Relaxed structures: HgPNI2

Hydrostatic pressure was applied to HgPNI2. The atoms and the lattice relaxed at each pressure.

HgPNI2 (Amm2), at 1 GPa, relaxed in rev-vdW-DF2 (VASP):
{"group": "Amm2", "cell": {"a": 3.928, "b": 10.506, "c": 7.046}, "sites": [["Hg", "2a", 0, 0, 0.0932], ["I", "4e", 0.5, 0.1807, 0.2739], ["N", "2a", 0, 0, 0.7855], ["P", "2a", 0, 0, 0.5735]]}

HgPNI2 (Amm2), at 2 GPa, relaxed in rev-vdW-DF2 (VASP):
{"group": "Amm2", "cell": {"a": 3.873, "b": 10.184, "c": 6.998}, "sites": [["Hg", "2a", 0, 0, 0.0893], ["I", "4e", 0.5, 0.1849, 0.2798], ["N", "2a", 0, 0, 0.7824], ["P", "2a", 0, 0, 0.5688]]}

HgPNI2 (Amm2), at 3 GPa, relaxed in rev-vdW-DF2 (VASP):
{"group": "Amm2", "cell": {"a": 3.83, "b": 9.953, "c": 6.959}, "sites": [["Hg", "2a", 0, 0, 0.0865], ["I", "4e", 0.5, 0.188, 0.2842], ["N", "2a", 0, 0, 0.78], ["P", "2a", 0, 0, 0.5651]]}

HgPNI2 (Amm2), at 4 GPa, relaxed in rev-vdW-DF2 (VASP):
{"group": "Amm2", "cell": {"a": 3.793, "b": 9.77, "c": 6.927}, "sites": [["Hg", "2a", 0, 0, 0.0845], ["I", "4e", 0.5, 0.1904, 0.2877], ["N", "2a", 0, 0, 0.778], ["P", "2a", 0, 0, 0.5621]]}
